Relaxed structures: TaNbMo2S8

Biaxial strain was applied to TaNbMo2S8 in the (010) plane. Positive strain is tensile. Indices refer to the conventional cell of the ordered crystal (Imm2). On the hexagonal axes of the simpler crystal in which Nb and Ta aren't told apart, (010) is of the type {0001}. The atoms and the rest of the lattice relaxed, so that the only stress is the imposed one.

TaNbMo2S8 (Imm2), relaxed in rev-vdW-DF2 (CP2K):
{"group": "Imm2", "cell": {"a": 3.246, "b": 24.343, "c": 5.63}, "sites": [["Mo", "4d", 0, 0.25, 0.3329], ["Nb", "2a", 0, 0, 0.6706], ["S", "4d", 0, 0.0648, 0.3327], ["S", "4d", 0, 0.1865, 0.666], ["S", "4d", 0, 0.3134, 0.6663], ["S", "4d", 0, 0.4342, 0.335], ["Ta", "2b", 0, 0.5, 0.6635]]}

TaNbMo2S8 (Imm2), -1% biaxial strain in the (010) plane, relaxed in PBE+D3(BJ) (VASP):
{"group": "Imm2", "cell": {"a": 3.192, "b": 24.026, "c": 5.535}, "sites": [["Mo", "4d", 0, 0.25, 0.6671], ["Nb", "2a", 0, 0, 0.331], ["S", "4d", 0, 0.0664, 0.6664], ["S", "4d", 0, 0.1856, 0.3339], ["S", "4d", 0, 0.3144, 0.3337], ["S", "4d", 0, 0.4331, 0.666], ["Ta", "2b", 0, 0.5, 0.335]]}

TaNbMo2S8 (Imm2), -1% biaxial strain in the (010) plane, relaxed in rev-vdW-DF2 (CP2K):
{"group": "Imm2", "cell": {"a": 3.214, "b": 24.427, "c": 5.574}, "sites": [["Mo", "4d", 0, 0.25, 0.6672], ["Nb", "2a", 0, 0, 0.3301], ["S", "4d", 0, 0.0651, 0.6672], ["S", "4d", 0, 0.1863, 0.334], ["S", "4d", 0, 0.3136, 0.3338], ["S", "4d", 0, 0.4341, 0.6649], ["Ta", "2b", 0, 0.5, 0.3357]]}

TaNbMo2S8 (Imm2), +1% biaxial strain in the (010) plane, relaxed in PBE+D3(BJ) (VASP):
{"group": "Imm2", "cell": {"a": 3.256, "b": 23.901, "c": 5.647}, "sites": [["Mo", "4d", 0, 0.25, 0.667], ["Nb", "2a", 0, 0, 0.3291], ["S", "4d", 0, 0.0656, 0.6663], ["S", "4d", 0, 0.1861, 0.3339], ["S", "4d", 0, 0.3139, 0.3336], ["S", "4d", 0, 0.4335, 0.6662], ["Ta", "2b", 0, 0.5, 0.337]]}

TaNbMo2S8 (Imm2), +1% biaxial strain in the (010) plane, relaxed in rev-vdW-DF2 (CP2K):
{"group": "Imm2", "cell": {"a": 3.279, "b": 24.262, "c": 5.686}, "sites": [["Mo", "4d", 0, 0.25, 0.333], ["Nb", "2a", 0, 0, 0.6713], ["S", "4d", 0, 0.0645, 0.3327], ["S", "4d", 0, 0.1867, 0.6661], ["S", "4d", 0, 0.3133, 0.6664], ["S", "4d", 0, 0.4344, 0.3349], ["Ta", "2b", 0, 0.5, 0.6626]]}

TaNbMo2S8 (Imm2), +2% biaxial strain in the (010) plane, relaxed in PBE+D3(BJ) (VASP):
{"group": "Imm2", "cell": {"a": 3.288, "b": 23.842, "c": 5.703}, "sites": [["Mo", "4d", 0, 0.25, 0.6668], ["Nb", "2a", 0, 0, 0.3283], ["S", "4d", 0, 0.0652, 0.6662], ["S", "4d", 0, 0.1863, 0.3337], ["S", "4d", 0, 0.3136, 0.3334], ["S", "4d", 0, 0.4337, 0.6666], ["Ta", "2b", 0, 0.5, 0.3382]]}

TaNbMo2S8 (Imm2), +2% biaxial strain in the (010) plane, relaxed in rev-vdW-DF2 (CP2K):
{"group": "Imm2", "cell": {"a": 3.311, "b": 24.18, "c": 5.743}, "sites": [["Mo", "4d", 0, 0.25, 0.3332], ["Nb", "2a", 0, 0, 0.6715], ["S", "4d", 0, 0.0643, 0.3325], ["S", "4d", 0, 0.1869, 0.6663], ["S", "4d", 0, 0.3131, 0.6666], ["S", "4d", 0, 0.4346, 0.3347], ["Ta", "2b", 0, 0.5, 0.6618]]}

TaNbMo2S8 (Imm2), +2% biaxial strain in the (010) plane, other dimensions held, relaxed in PBE+D3(BJ) (VASP):
{"group": "Imm2", "cell": {"a": 3.288, "b": 23.963, "c": 5.703}, "sites": [["Mo", "4d", 0, 0.25, 0.6667], ["Nb", "2a", 0, 0, 0.3285], ["S", "4d", 0, 0.0649, 0.6663], ["S", "4d", 0, 0.1866, 0.3336], ["S", "4d", 0, 0.3134, 0.3334], ["S", "4d", 0, 0.434, 0.6667], ["Ta", "2b", 0, 0.5, 0.3382]]}

TaNbMo2S8 (Imm2), +2% biaxial strain in the (010) plane, other dimensions held, relaxed in rev-vdW-DF2 (CP2K):
{"group": "Imm2", "cell": {"a": 3.311, "b": 24.345, "c": 5.743}, "sites": [["Mo", "4d", 0, 0.25, 0.3332], ["Nb", "2a", 0, 0, 0.6715], ["S", "4d", 0, 0.0639, 0.3324], ["S", "4d", 0, 0.1873, 0.6663], ["S", "4d", 0, 0.3127, 0.6666], ["S", "4d", 0, 0.4349, 0.3348], ["Ta", "2b", 0, 0.5, 0.6618]]}
